Relaxed structures from a DFT study of P on O's site in MgO (Fm-3m)

They can include metastable forms and reference structures, such as a clean host or a free molecule. Learned potentials proposed many of the starting structures, and made any amorphous part.

A periodic cell (Mg80O79P, charge +4, atomic moments summing to 0.6 μB), relaxed in r2SCAN:
160
Lattice="-4.204 8.408 8.408 -8.408 8.408 -4.204 -4.204 -8.408 8.408" pbc="T T T"
O -6.284 6.175 -2.078
O -8.571 8.429 -2.082
Mg -8.608 6.11 -2
O -4.223 2.101 0.007
Mg -2.17 2.123 -0.009
Mg -8.413 4.16 0.023
O -6.314 4.176 0.011
Mg -4.21 4.178 0.013
Mg -6.299 6.196 -0.003
O -8.39 6.324 -0.009
Mg -8.516 8.407 -0.008
Mg -6.307 0.007 2.096
O -4.237 0 2.118
Mg -2.194 -0.011 2.1
O -10.505 2.112 2.053
Mg -8.394 2.103 2.063
O -6.326 2.1 2.126
Mg -4.234 2.104 2.106
O -2.158 2.106 2.101
Mg -10.505 4.216 2.083
O -8.409 4.197 2.112
Mg -6.309 4.194 2.112
O -4.22 4.207 2.103
O -10.498 6.299 2.107
Mg -8.402 6.307 2.098
O -6.303 6.339 2.067
Mg -10.511 8.405 2.103
O -8.367 8.413 2.053
O -10.486 10.499 2.077
Mg -8.419 10.502 2.132
Mg -10.493 12.568 2.051
Mg -6.303 8.405 2.219
O -10.484 0.021 4.044
Mg -10.505 2.094 4.024
Mg -8.41 0.001 4.102
O -2.103 -4.195 4.198
Mg -6.313 -2.09 4.229
O -4.226 -2.098 4.224
Mg -2.152 -2.106 4.233
Mg -4.213 0.001 4.212
O -2.13 -0.001 4.208
O -12.569 2.082 4.244
Mg -6.275 2.105 4.196
O -4.213 2.106 4.215
Mg -2.145 2.098 4.202
Mg -12.602 4.197 4.21
Mg -8.408 4.23 4.192
O -6.315 4.204 4.223
Mg -4.203 4.204 4.198
O -12.596 6.293 4.21
Mg -10.501 6.333 4.19
O -8.401 6.309 4.202
Mg -6.304 6.302 4.209
O -4.204 6.299 4.195
Mg -12.575 8.406 4.215
O -10.494 8.409 4.187
Mg -8.417 8.409 4.208
O -6.312 8.402 4.219
O -12.59 10.507 4.203
Mg -10.498 10.489 4.203
O -8.398 10.497 4.205
Mg -12.588 12.582 4.212
O -10.492 12.563 4.178
O -6.353 0.013 4.258
O -8.452 2.086 4.296
O -10.498 4.148 4.256
O -12.493 14.836 4.321
Mg -11.241 -0.713 5.575
Mg -6.3 -4.21 6.319
O -4.198 -4.203 6.322
Mg -8.412 -2.211 6.322
O -6.343 -2.066 6.327
Mg -4.195 -2.109 6.321
Mg -6.18 0.001 6.325
O -4.177 -0.005 6.314
Mg -12.796 2.092 6.302
O -6.237 2.109 6.326
Mg -4.166 2.107 6.313
Mg -8.146 2.31 6.302
O -12.555 4.144 6.305
O -8.426 4.236 6.32
O -4.176 4.23 6.324
Mg -6.233 4.267 6.314
Mg -10.505 4.394 6.303
Mg -12.611 6.33 6.299
Mg -8.397 6.348 6.307
O -6.28 6.319 6.331
Mg -4.184 6.316 6.267
O -10.506 6.354 6.297
O -12.603 8.41 6.302
Mg -10.505 8.422 6.303
O -8.413 8.414 6.3
Mg -6.354 8.415 6.267
Mg -12.601 10.493 6.311
O -10.51 10.498 6.302
Mg -8.417 10.499 6.31
Mg -10.511 12.542 6.307
O -12.635 12.565 6.307
O -8.4 12.584 6.314
O -8.516 0.127 6.468
P -9.962 0.702 6.851
Mg -4.411 8.505 8.205
O -10.349 0.128 8.296
O -6.301 -4.211 8.418
O -8.414 -2.075 8.405
Mg -6.275 -2.13 8.414
O -6.265 0.005 8.408
O -12.523 2.081 8.357
O -8.42 2.103 8.39
Mg -6.236 2.116 8.436
O -14.7 4.182 8.385
Mg -12.617 4.221 8.392
O -10.497 4.23 8.378
O -6.288 4.222 8.408
Mg -8.391 4.263 8.428
O -12.601 6.299 8.385
Mg -10.506 6.348 8.413
O -8.418 6.318 8.411
Mg -6.34 6.321 8.418
Mg -12.596 8.411 8.395
O -10.513 8.415 8.41
Mg -8.439 8.418 8.404
O -6.362 8.418 8.39
O -12.614 10.503 8.402
Mg -10.512 10.499 8.408
Mg -8.21 -0.05 8.601
Mg -10.516 2.306 8.665
Mg -14.706 8.397 10.426
Mg -6.332 -4.199 10.507
Mg -8.409 -2.128 10.531
O -6.299 -2.109 10.5
O -8.413 0.003 10.541
O -6.318 2.091 10.501
O -12.591 4.194 10.499
O -8.43 4.196 10.508
Mg -6.35 4.166 10.519
O -14.696 6.279 10.454
Mg -12.584 6.303 10.459
O -10.519 6.316 10.522
Mg -8.437 6.312 10.525
O -6.364 6.282 10.517
O -12.604 8.41 10.486
Mg -6.254 -0.004 10.55
O -10.5 2.098 10.572
Mg -8.391 2.112 10.569
Mg -10.509 4.26 10.579
Mg -14.606 6.11 12.414
Mg -6.297 -2.115 12.586
Mg -8.403 -0.003 12.613
O -6.301 -0.007 12.596
Mg -10.51 2.108 12.646
O -8.406 2.11 12.613
Mg -6.299 2.104 12.6
Mg -12.586 4.158 12.62
O -10.513 4.215 12.637
Mg -8.414 4.215 12.625
O -12.62 6.325 12.635
O -8.422 0.008 14.666
O -10.499 2.101 14.731
Mg -8.414 2.13 14.661

A periodic cell (Mg39O38P, charge +5), relaxed in HSE06:
78
Lattice="-6.306 4.204 6.306 -6.306 -6.306 4.204 6.306 4.204 6.306" pbc="T T T"
O -2.121 -2.097 2.119
Mg -2.14 0.01 2.094
O -0.059 0.023 2.097
Mg -4.208 -4.214 4.043
Mg -2.131 -2.023 4.144
Mg -4.186 0.017 4.191
O -2.13 0.029 4.204
Mg -0.125 0.028 4.19
O -4.187 2.128 4.184
Mg -2.14 2.119 4.198
O -0.058 2.119 4.171
O -4.197 -2.159 4.251
Mg 1.767 2.41 4.569
Mg -4.193 2.05 6.223
Mg -6.489 -4.2 6.29
O -6.278 -2.135 6.292
O -2.12 -2.045 6.285
Mg -4.213 -1.932 6.287
Mg -6.265 0.035 6.337
O -4.203 0.039 6.293
Mg -2.101 0.042 6.288
O 0.031 0.06 6.259
O -6.335 2.124 6.274
O -0.028 4.208 6.325
Mg -0.097 2.126 6.405
O 2.095 2.119 6.383
O -2.132 2.16 6.354
Mg -4.543 3.849 8.085
O -8.432 -2.085 8.378
O -4.219 -2.075 8.363
Mg -6.385 -2.04 8.368
Mg -2.121 -1.997 8.37
Mg -8.419 0.006 8.392
O -6.319 0 8.393
Mg -4.209 -0.001 8.393
O -2.093 0.002 8.395
Mg -0.012 0.01 8.395
Mg -6.392 2.033 8.424
O -4.22 2.04 8.415
Mg -2.121 1.998 8.426
O -0.048 2.144 8.447
Mg 2.087 2.118 8.435
Mg 0.12 4.212 8.417
O 2.119 4.202 8.425
O -2.288 4.39 8.565
P -3.258 5.375 9.328
O -4.056 4.429 10.31
O -2.29 6.171 10.29
Mg -8.422 -2.09 10.395
O -2.131 -2.137 10.445
Mg -0.088 -2.097 10.41
Mg -6.228 -0.021 10.429
O -10.522 -2.079 10.463
O -8.424 -0.002 10.476
O -4.193 -0.017 10.491
Mg -2.11 -0.017 10.497
O 0.037 -0.027 10.543
Mg -4.205 1.988 10.504
Mg 0.052 2.039 10.517
O -6.289 2.137 10.505
O -2.112 2.074 10.503
O 0.039 4.224 10.504
Mg 0.121 6.32 10.489
Mg -4.19 -2.035 10.586
Mg -1.843 3.959 10.742
Mg -8.023 0.336 12.296
O -6.215 0.005 12.597
Mg -4.176 0.016 12.605
O -2.148 0.001 12.589
Mg -2.13 2.069 12.64
Mg -6.216 2.219 12.59
O -4.188 2.177 12.552
O -2.103 4.235 12.622
Mg -4.197 4.242 12.71
Mg -2.11 6.322 12.725
O -6.35 2.081 14.659
Mg -4.214 2.108 14.672
O -4.228 4.212 14.694

A periodic cell (Mg39O38P, charge +4, net moment 1 μB), relaxed in HSE06:
78
Lattice="-6.306 4.204 6.306 -6.306 -6.306 4.204 6.306 4.204 6.306" pbc="T T T"
O -2.147 -2.118 2.138
Mg -2.163 0.011 2.105
O -0.16 0.046 2.132
Mg -4.205 -4.213 4.045
Mg -2.144 -2.074 4.221
Mg -4.188 0.004 4.175
O -2.13 0.03 4.222
Mg -0.103 0.034 4.19
O -4.189 2.12 4.155
Mg -2.1 2.128 4.172
O 0.075 2.112 4.16
O -4.209 -2.151 4.255
Mg 2.089 2.318 4.457
Mg -4.088 1.975 6.118
Mg -6.474 -4.198 6.299
O -6.257 -2.131 6.304
O -2.129 -2.062 6.302
Mg -4.21 -1.928 6.295
O -4.194 0.029 6.299
Mg -2.07 0.026 6.304
O 0.037 0.053 6.257
O -2.091 2.149 6.32
Mg -0.018 2.139 6.337
O -0.027 4.217 6.342
Mg -6.26 0.026 6.359
O 2.105 2.13 6.363
O -6.203 2.244 6.417
Mg -4.94 3.533 7.685
O -8.396 -2.09 8.377
Mg -6.318 -2.086 8.395
O -4.209 -2.069 8.371
Mg -2.126 -2.045 8.375
Mg -8.427 -0.017 8.408
O -6.328 -0.023 8.432
Mg -4.201 0.002 8.422
O -2.081 0.012 8.407
Mg -0.004 0.049 8.364
O -4.181 2.019 8.438
Mg -2.107 2.043 8.428
Mg 2.094 2.119 8.423
O -0.029 2.152 8.433
Mg 0.109 4.22 8.43
O 2.112 4.205 8.421
Mg -6.49 1.944 8.53
O -2.2 4.349 8.577
P -3.639 4.919 8.959
Mg -0.196 -1.982 10.298
O -10.486 -2.07 10.352
Mg -8.41 -2.083 10.413
O -4.031 4.36 10.4
O -2.153 -2.08 10.479
Mg -6.281 -0.02 10.522
O -4.206 0.006 10.511
Mg -2.135 0.035 10.508
O 0.036 0 10.543
Mg -4.19 2.044 10.498
O -6.298 2.138 10.517
Mg 0.023 2.09 10.524
O -2.091 2.155 10.513
O 0.055 4.246 10.542
O -2.092 6.326 10.51
Mg 0.059 6.353 10.51
Mg -4.211 -2.041 10.561
O -8.445 -0.005 10.597
Mg -1.888 4.188 10.706
O -6.237 0.02 12.613
Mg -4.184 0.03 12.604
O -2.141 0.034 12.597
Mg -8.141 0.22 12.606
Mg -2.101 2.12 12.615
Mg -6.241 2.189 12.582
O -4.183 2.187 12.556
O -2.061 4.255 12.649
Mg -4.184 4.253 12.694
Mg -2.091 6.355 12.67
O -6.327 2.135 14.642
Mg -4.203 2.111 14.639
O -4.214 4.226 14.687

A periodic cell (Mg39O38P, charge +3), relaxed in HSE06:
78
Lattice="-6.306 4.204 6.306 -6.306 -6.306 4.204 6.306 4.204 6.306" pbc="T T T"
O -2.154 -2.124 2.135
Mg -2.177 0.009 2.104
O -0.204 0.009 2.107
Mg -4.204 -4.228 4.051
O -4.19 2.108 4.149
Mg -2.141 -2.084 4.225
Mg -4.194 -0.004 4.177
O -2.131 0.027 4.222
Mg -0.08 0.037 4.175
Mg -2.101 2.129 4.174
O 0.064 2.113 4.16
O -4.21 -2.154 4.251
Mg 2.147 2.295 4.424
Mg -4.103 1.974 6.123
Mg -6.462 -4.216 6.302
O -6.257 -2.137 6.305
O -2.115 -2.06 6.308
Mg -4.199 -1.966 6.305
O -4.192 0.011 6.294
Mg -2.071 0.025 6.304
O 0.034 0.056 6.255
O -2.096 2.148 6.317
Mg -0.012 2.141 6.324
O -0.031 4.22 6.34
Mg -6.265 0.017 6.352
O 2.104 2.144 6.358
O -6.201 2.223 6.417
Mg -4.91 3.555 7.709
O -8.398 -2.092 8.377
Mg -6.316 -2.095 8.398
O -4.204 -2.067 8.387
Mg -2.111 -2.043 8.39
Mg -8.429 -0.019 8.405
O -6.332 -0.026 8.431
Mg -4.203 -0.005 8.422
O -2.079 0.021 8.409
Mg -0.003 0.052 8.362
O -4.193 1.987 8.422
Mg -2.119 2.075 8.428
Mg 2.088 2.118 8.418
O -0.03 2.152 8.429
Mg 0.075 4.232 8.435
O 2.098 4.207 8.42
Mg -6.486 1.953 8.514
O -2.162 4.385 8.577
P -3.704 4.964 8.895
O -10.51 -2.101 10.304
Mg -0.184 -1.994 10.312
Mg -8.426 -2.079 10.438
O -4.031 4.393 10.437
O -2.154 -2.06 10.49
Mg -6.294 -0.012 10.527
O -4.212 0.012 10.514
Mg -2.137 0.041 10.508
O 0.037 0.001 10.545
O -6.3 2.14 10.51
Mg -4.189 2.076 10.484
Mg 0.018 2.097 10.525
O -2.091 2.157 10.511
O 0.052 4.237 10.546
Mg 0.058 6.357 10.525
Mg -4.216 -2.045 10.553
O -8.447 -0.003 10.586
O -2.001 6.372 10.602
Mg -1.922 4.233 10.675
O -6.243 0.036 12.615
Mg -4.192 0.033 12.598
O -2.142 0.039 12.599
Mg -2.099 2.127 12.607
Mg -6.252 2.184 12.58
O -4.186 2.187 12.552
O -2.058 4.246 12.648
Mg -8.175 0.195 12.663
Mg -4.18 4.264 12.661
Mg -2.077 6.359 12.667
Mg -4.206 2.113 14.625
O -6.317 2.154 14.643
O -4.214 4.232 14.678

A periodic cell (Mg39O38P, charge +2, net moment 1 μB), relaxed in HSE06:
78
Lattice="-6.306 4.204 6.306 -6.306 -6.306 4.204 6.306 4.204 6.306" pbc="T T T"
O -2.112 -2.126 2.129
Mg -2.129 -0.032 2.104
O -0.043 -0.036 2.064
Mg -4.207 -4.275 4.095
Mg -0.05 0.058 4.142
Mg -2.102 -2.106 4.22
Mg -4.203 -0.011 4.198
O -2.109 0.001 4.199
O -4.202 2.09 4.178
Mg -2.128 2.119 4.216
O -0.034 2.144 4.221
O -4.203 -2.173 4.278
Mg 2.115 2.386 4.582
Mg -4.2 2.017 6.218
O -4.205 4.116 6.205
Mg -6.555 -4.171 6.272
O -6.322 -2.102 6.303
O -2.078 -2.096 6.304
Mg -6.326 0.005 6.293
O -4.202 -0.001 6.294
Mg -2.077 0.008 6.293
O 0.059 0.03 6.252
O -6.293 2.089 6.314
O -2.108 2.091 6.312
Mg -0.036 2.111 6.343
O 0.014 4.201 6.312
O 4.191 4.201 6.312
Mg -4.2 -1.978 6.359
O 2.104 2.104 6.428
P -4.199 -4.545 6.65
Mg -4.225 3.826 8.125
O -8.422 -2.086 8.388
Mg -6.336 -2.084 8.403
Mg -2.067 -2.081 8.404
Mg -8.4 -0.005 8.418
O -6.328 -0.005 8.399
Mg -4.203 -0.01 8.408
O -2.079 -0.003 8.398
Mg -0.008 -0.002 8.415
O -4.203 1.987 8.418
Mg -6.35 2.061 8.413
Mg -2.063 2.069 8.411
O 0.008 2.083 8.434
O -2.066 4.182 8.373
Mg 0.028 4.175 8.411
O 2.103 4.184 8.441
O -4.202 -2.005 8.481
Mg 2.102 2.1 8.464
O -4.202 4.739 9.98
Mg -8.385 -2.108 10.494
Mg -0.027 -2.109 10.488
O -8.396 -0.003 10.53
Mg -6.286 -0.014 10.486
O -4.202 -0.012 10.528
Mg -2.119 -0.013 10.483
O -0.015 -0.003 10.524
Mg -4.203 1.962 10.504
O -6.251 2.147 10.497
O -2.155 2.149 10.495
Mg 0.002 2.1 10.525
O 0.009 4.205 10.506
Mg -2.05 4.264 10.45
O -2.053 6.348 10.541
Mg 0.032 6.322 10.525
Mg -4.203 -2.029 10.602
Mg -8.155 0.044 12.589
O -6.229 0.015 12.601
Mg -4.202 -0.006 12.629
O -2.175 0.014 12.6
Mg -6.267 2.153 12.591
O -4.203 2.177 12.557
Mg -2.137 2.151 12.591
O -2.156 4.232 12.561
Mg -2.059 6.313 12.652
Mg -4.202 4.234 12.762
O -6.289 2.119 14.693
Mg -4.203 2.075 14.688
O -4.203 4.192 14.736

A periodic cell (Mg39O38P, charge +1, net moment 2 μB), relaxed in HSE06:
78
Lattice="-6.306 4.204 6.306 -6.306 -6.306 4.204 6.306 4.204 6.306" pbc="T T T"
O -2.115 -2.125 2.115
Mg -2.133 -0.037 2.107
O -0.051 -0.047 2.095
Mg -4.242 -4.251 3.962
O -4.203 -2.114 4.212
Mg -2.103 -2.107 4.217
Mg -4.203 0.018 4.181
O -2.106 0.008 4.202
Mg 0.003 0.01 4.188
O -4.2 2.096 4.195
Mg -2.121 2.11 4.221
O 0.009 2.109 4.191
Mg 2.142 2.154 4.443
Mg -6.552 -4.243 6.266
P -4.203 -4.202 6.305
O -6.299 -2.11 6.302
O -2.049 -2.05 6.31
Mg -4.16 -1.862 6.341
Mg -6.325 0.019 6.296
Mg -2.066 0.036 6.294
O 0.016 0.028 6.29
O -4.201 0.058 6.298
O -6.298 2.1 6.32
Mg -4.201 2.087 6.279
O -2.095 2.115 6.311
Mg -0.014 2.118 6.326
O -4.21 4.157 6.258
O 0.001 4.208 6.312
O 4.197 4.206 6.314
Mg 6.295 4.198 6.298
O 2.108 2.117 6.364
O -8.407 -2.102 8.399
Mg -6.301 -2.106 8.401
Mg -2.088 -2.091 8.413
Mg -8.392 -0.011 8.385
O -6.311 -0.008 8.4
Mg -4.205 0.02 8.432
O -2.107 0.007 8.391
Mg -0.03 -0.002 8.375
O -4.205 2.049 8.413
Mg -6.34 2.071 8.417
Mg -2.081 2.088 8.415
O 0.002 2.1 8.414
Mg 2.101 2.111 8.402
Mg -4.245 3.968 8.37
O -2.107 4.216 8.409
Mg 0.022 4.184 8.413
O 2.101 4.197 8.414
O -4.196 -2.05 8.453
Mg -8.411 -2.093 10.514
Mg -4.203 -2.063 10.541
O -8.414 -0.002 10.52
Mg -6.285 -0.003 10.49
O -4.205 0.01 10.516
Mg -2.132 0.001 10.474
O -0.046 -0.009 10.464
O -6.299 2.098 10.509
Mg -4.202 2.088 10.53
O -2.106 2.107 10.509
Mg 0.003 2.094 10.517
O -4.202 4.221 10.499
Mg -2.102 4.217 10.5
O 0.007 4.204 10.508
Mg 0.032 6.31 10.543
O -2.054 6.319 10.553
Mg -8.16 0.044 12.649
O -6.239 0.004 12.614
Mg -4.203 0.002 12.611
O -2.167 0.001 12.607
Mg -6.273 2.144 12.604
O -4.2 2.114 12.603
Mg -2.121 2.127 12.604
Mg -4.2 4.2 12.614
O -2.102 4.211 12.603
Mg -2.07 6.313 12.642
O -6.297 2.104 14.703
Mg -4.203 2.068 14.68
O -4.207 4.194 14.653

A periodic cell (Mg39O38P, net moment 1 μB), relaxed in HSE06:
78
Lattice="-6.306 4.204 6.306 -6.306 -6.306 4.204 6.306 4.204 6.306" pbc="T T T"
O -2.11 -2.113 2.109
Mg -2.116 -0.022 2.108
O -0.033 -0.029 2.099
Mg -4.24 -4.252 3.993
Mg -6.308 -6.301 4.207
O -4.207 -2.089 4.184
Mg -2.111 -2.116 4.221
Mg -4.201 0.008 4.18
O -2.106 0.005 4.2
Mg 0.012 0.019 4.184
O -4.201 2.086 4.189
Mg -2.115 2.107 4.221
O -0.027 2.115 4.228
Mg 2.14 2.155 4.411
O -4.203 4.134 6.235
Mg -6.513 -4.168 6.268
P -4.204 -4.199 6.306
O -2.067 -2.069 6.306
O -6.378 -2.028 6.303
Mg -4.237 -1.893 6.344
Mg -6.339 0.028 6.299
O -4.207 0.049 6.297
Mg -2.079 0.015 6.291
O 0.01 0.016 6.296
O -6.293 2.103 6.325
Mg -4.2 2.085 6.282
O -2.102 2.097 6.309
Mg -0.016 2.112 6.316
Mg -2.099 4.206 6.309
O 4.198 4.209 6.315
O 2.105 2.119 6.354
O -8.413 -2.102 8.401
Mg -6.307 -2.099 8.402
Mg -2.099 -2.102 8.402
Mg -8.389 -0.005 8.395
O -6.304 0.009 8.402
Mg -4.206 0.021 8.428
O -2.113 0.004 8.386
Mg -0.027 -0.007 8.377
Mg -6.326 2.091 8.419
O -4.199 2.057 8.414
Mg -2.067 2.079 8.412
O 0.02 2.084 8.403
Mg 2.106 2.109 8.403
Mg -4.169 3.999 8.367
O -2.028 4.135 8.408
Mg 0.028 4.17 8.412
O 2.106 4.205 8.405
O -4.203 -2.027 8.476
O -0.071 -0.003 10.437
O -6.3 -2.098 10.514
Mg -4.204 -2.062 10.535
O -8.379 -0.008 10.483
Mg -6.291 0 10.49
O -4.206 0.021 10.521
Mg -2.128 0 10.477
O -6.299 2.102 10.511
Mg -4.204 2.099 10.531
O -2.112 2.101 10.509
Mg 0 2.097 10.515
O -4.198 4.195 10.526
Mg -2.1 4.213 10.502
O 0.013 4.21 10.508
Mg 0.027 6.311 10.54
O -2.029 6.314 10.581
Mg -8.198 -0.031 12.647
O -6.251 -0.001 12.613
Mg -4.203 0.003 12.61
O -2.154 0.006 12.609
Mg -6.29 2.129 12.603
O -4.205 2.106 12.612
Mg -2.127 2.141 12.605
Mg -4.205 4.202 12.614
O -2.119 4.227 12.614
Mg -2.072 6.318 12.64
O -6.298 2.102 14.702
Mg -4.202 2.067 14.685
O -4.205 4.192 14.662

A periodic cell (Mg39O38P, charge -1), relaxed in HSE06:
78
Lattice="-6.306 4.204 6.306 -6.306 -6.306 4.204 6.306 4.204 6.306" pbc="T T T"
O -2.115 -2.119 2.095
O -0.078 -0.078 2.103
Mg -2.118 -0.025 2.107
Mg -4.202 -4.205 4.042
O -4.202 -2.022 4.123
Mg -6.296 -6.289 4.217
Mg -2.109 -2.113 4.216
Mg -4.202 0.017 4.174
O -2.109 0.01 4.2
Mg 0.011 0.016 4.188
O -4.203 2.086 4.189
Mg -2.118 2.109 4.228
O -0.077 2.108 4.283
Mg 2.098 2.108 4.365
O -4.202 4.125 6.228
Mg -6.469 -4.199 6.3
P -4.202 -4.203 6.306
O -6.385 -2.021 6.301
O -2.02 -2.021 6.302
Mg -4.202 -1.94 6.299
Mg -6.33 0.021 6.293
O -4.203 0.039 6.293
Mg -2.076 0.02 6.294
O 0.016 0.02 6.311
O -6.29 2.098 6.323
Mg -4.203 2.088 6.292
O -2.116 2.098 6.323
Mg -0.024 2.115 6.324
O 2.103 2.116 6.344
O 0.01 4.209 6.313
O 4.197 4.209 6.313
O -8.415 -2.103 8.399
Mg -6.295 -2.112 8.392
Mg -2.112 -2.116 8.392
Mg -8.383 -0.008 8.388
O -6.29 0.009 8.388
Mg -4.203 0.018 8.417
O -2.116 0.008 8.388
Mg -0.023 -0.009 8.389
Mg -6.329 2.086 8.417
O -4.203 2.067 8.417
Mg -2.077 2.086 8.418
O 0.016 2.086 8.401
Mg 2.104 2.115 8.393
Mg -4.204 4.046 8.406
O -2.021 4.127 8.409
Mg 0.02 4.18 8.412
O 2.104 4.221 8.388
O -4.204 -2.018 8.485
O -8.327 -0.001 10.429
O -0.081 0 10.429
Mg -8.414 -2.087 10.522
Mg -4.202 -2.071 10.523
Mg -6.287 -0.003 10.483
O -4.203 0.021 10.523
Mg -2.12 -0.003 10.481
O -6.296 2.096 10.511
Mg -4.203 2.091 10.536
O -2.11 2.097 10.511
Mg 0.01 2.091 10.521
Mg -2.112 4.222 10.493
O 0.01 4.214 10.506
Mg 0.019 6.314 10.536
O -4.204 4.13 10.591
O -2.019 6.311 10.588
Mg -8.243 0.002 12.61
O -6.261 0.003 12.611
Mg -4.203 0.003 12.611
O -2.144 0.002 12.611
Mg -6.287 2.131 12.605
O -4.203 2.091 12.629
Mg -2.119 2.131 12.605
Mg -4.203 4.196 12.626
O -2.116 4.224 12.616
Mg -2.077 6.319 12.628
O -6.296 2.102 14.705
Mg -4.203 2.076 14.698
O -4.203 4.195 14.675

A periodic cell (Mg39O38P, charge +2, net moment 3 μB), relaxed in HSE06:
78
Lattice="-6.306 4.204 6.306 -6.306 -6.306 4.204 6.306 4.204 6.306" pbc="T T T"
O -2.101 -2.113 2.115
Mg -2.134 -0.028 2.108
O 0.008 0.013 2.104
Mg -4.203 -4.211 3.926
O -4.203 -2.117 4.214
Mg -2.096 -2.102 4.207
Mg -4.203 0.038 4.175
O -2.105 0.008 4.203
Mg -0.004 0.005 4.198
O -4.203 2.116 4.211
Mg -2.134 2.112 4.232
O 0.009 2.108 4.192
Mg 2.103 2.114 4.479
Mg -6.589 -4.202 6.304
P -4.203 -4.202 6.305
O -6.298 -2.11 6.301
O -2.108 -2.11 6.301
Mg -4.203 -1.823 6.295
Mg -6.331 0.036 6.294
Mg -2.075 0.036 6.294
O 0.002 0.015 6.29
O -4.203 0.074 6.294
O -6.305 2.119 6.317
Mg -4.203 2.096 6.288
O -2.101 2.119 6.317
Mg -0.024 2.115 6.339
O 0.005 4.206 6.31
O 4.201 4.206 6.31
O 2.103 2.115 6.376
O -8.411 -2.099 8.401
Mg -6.31 -2.104 8.404
O -4.203 -2.111 8.39
Mg -2.096 -2.104 8.404
Mg -8.381 -0.008 8.372
O -6.305 -0.012 8.394
Mg -4.203 0.011 8.423
O -2.101 -0.012 8.394
Mg -0.025 -0.008 8.372
O -4.203 2.032 8.416
Mg -6.331 2.07 8.417
Mg -2.075 2.07 8.417
O 0.001 2.091 8.421
Mg 2.103 2.12 8.398
Mg -4.203 3.93 8.415
O -2.108 4.217 8.41
Mg 0.034 4.176 8.414
O 2.103 4.197 8.418
O -10.509 -2.089 10.525
Mg -8.402 -2.095 10.511
Mg -4.203 -2.072 10.544
Mg -0.004 -2.095 10.511
O -8.414 -0.001 10.519
Mg -6.272 -0.005 10.478
O -4.203 -0.009 10.5
Mg -2.134 -0.005 10.478
O 0.008 -0.001 10.519
O -6.301 2.099 10.508
Mg -4.203 2.069 10.536
O -2.105 2.099 10.508
Mg -0.004 2.102 10.513
O -4.203 4.224 10.497
Mg -2.096 4.209 10.504
O 0.005 4.212 10.509
O -2.108 6.312 10.498
Mg 0.034 6.316 10.539
Mg -8.123 0.002 12.611
O -6.224 0.002 12.611
Mg -4.203 0.002 12.611
O -2.182 0.002 12.611
Mg -6.272 2.134 12.603
O -4.203 2.113 12.599
Mg -2.134 2.134 12.603
Mg -4.203 4.19 12.619
O -2.101 4.219 12.596
Mg -2.075 6.319 12.645
O -4.203 4.196 14.641
O -6.301 2.105 14.707
Mg -4.203 2.077 14.677

A periodic cell (Mg39O38P, charge +5), relaxed in DD-RSH-CAM:
78
Lattice="-6.306 4.204 6.306 -6.306 -6.306 4.204 6.306 4.204 6.306" pbc="T T T"
O -2.12 -2.097 2.121
Mg -2.139 0.01 2.096
O -0.06 0.023 2.097
Mg -4.208 -4.213 4.027
Mg -2.134 -2.022 4.143
O -4.197 -2.158 4.249
Mg -4.186 0.019 4.19
O -2.132 0.029 4.203
Mg -0.135 0.031 4.189
O -4.185 2.129 4.184
Mg -2.14 2.119 4.197
O -0.059 2.121 4.171
Mg 1.763 2.412 4.569
Mg -4.19 2.051 6.222
Mg -6.507 -4.201 6.288
O -6.278 -2.136 6.292
O -2.121 -2.044 6.284
Mg -4.214 -1.915 6.286
Mg -6.263 0.041 6.339
O -4.204 0.045 6.293
Mg -2.102 0.04 6.287
O 0.03 0.059 6.26
O -6.336 2.123 6.272
O -0.029 4.208 6.328
Mg -0.101 2.128 6.409
O 2.097 2.12 6.381
O -2.131 2.159 6.354
Mg -4.546 3.849 8.082
O -8.431 -2.085 8.376
O -4.221 -2.075 8.363
Mg -6.386 -2.038 8.363
Mg -2.123 -1.989 8.368
Mg -8.416 0.006 8.393
O -6.319 0 8.393
Mg -4.211 0 8.393
O -2.094 0.002 8.395
Mg -0.013 0.01 8.394
Mg -6.393 2.033 8.429
O -4.22 2.042 8.416
Mg -2.121 1.989 8.428
O -0.047 2.142 8.446
Mg 2.089 2.119 8.431
Mg 0.13 4.211 8.419
O 2.122 4.201 8.424
O -2.291 4.389 8.581
P -3.246 5.364 9.339
O -4.045 4.436 10.309
O -2.292 6.162 10.282
Mg -8.422 -2.09 10.386
O -2.132 -2.136 10.446
Mg -0.092 -2.098 10.406
Mg -6.227 -0.027 10.428
O -10.522 -2.079 10.463
O -8.422 -0.002 10.477
O -4.195 -0.02 10.491
Mg -2.113 -0.016 10.498
O 0.035 -0.027 10.541
Mg -4.207 1.977 10.505
Mg 0.057 2.033 10.518
O -6.288 2.138 10.505
O -2.113 2.072 10.504
O 0.041 4.224 10.505
Mg 0.131 6.322 10.488
Mg -4.187 -2.035 10.586
Mg -1.834 3.949 10.749
Mg -8.022 0.34 12.293
O -6.218 0.004 12.596
Mg -4.181 0.014 12.606
O -2.155 0.002 12.589
Mg -2.134 2.067 12.641
Mg -6.212 2.222 12.588
O -4.189 2.176 12.554
O -2.101 4.234 12.623
Mg -4.197 4.243 12.717
Mg -2.108 6.322 12.735
O -6.349 2.083 14.659
Mg -4.213 2.107 14.674
O -4.227 4.213 14.69
